Relaxed structures: PdPt

Films of PdPt with (101) faces were cut to different thicknesses. Each has the bulk's composition, and bare surfaces. Indices refer to the conventional cell of the ordered crystal (P4/mmm). On the cubic axes of the simpler crystal in which Pd and Pt aren't told apart, (101) is of the type {111}. The in-plane lattice was held at the bulk's, and all atoms relaxed.

The (101) surface of PdPt (P4/mmm), 4.6 Å film, relaxed in PBE (VASP):
4
Lattice="4.8333 0 0 0 2.7933 0 0 0 15.2797" pbc="T T F"
Pd 3.159 0 6.413
Pt 0.777 1.397 6.563
Pt 4.047 1.397 8.717
Pd 1.664 0 8.866

The (101) surface of PdPt (P4/mmm), 6.8 Å film, relaxed in PBE (VASP):
6
Lattice="4.8333 0 0 0 2.7933 0 0 0 17.5594" pbc="T T F"
Pd 3.144 0 6.428
Pt 0.72 1.397 6.555
Pd 1.604 0 8.78
Pt 4.021 1.397 8.78
Pt 2.489 1.397 11.005
Pd 0.065 0 11.132

The (101) surface of PdPt (P4/mmm), 9.1 Å film, relaxed in PBE (VASP):
8
Lattice="4.8333 0 0 0 2.7933 0 0 0 19.839" pbc="T T F"
Pd 3.154 0 6.454
Pt 0.723 1.397 6.553
Pd 1.594 0 8.787
Pt 3.997 1.397 8.796
Pt 2.43 1.397 11.043
Pd 0 0 11.052
Pt 0.871 1.397 13.286
Pd 3.273 0 13.385

The (101) surface of PdPt (P4/mmm), 11.4 Å film, relaxed in PBE (VASP):
10
Lattice="4.8333 0 0 0 2.7933 0 0 0 22.1187" pbc="T T F"
Pd 3.171 0 6.461
Pt 0.746 1.397 6.555
Pd 1.602 0 8.798
Pt 4.004 1.397 8.802
Pd 4.823 0 11.059
Pt 2.407 1.397 11.059
Pd 3.212 0 13.321
Pt 0.809 1.397 13.317
Pt 4.067 1.397 15.564
Pd 1.643 0 15.658
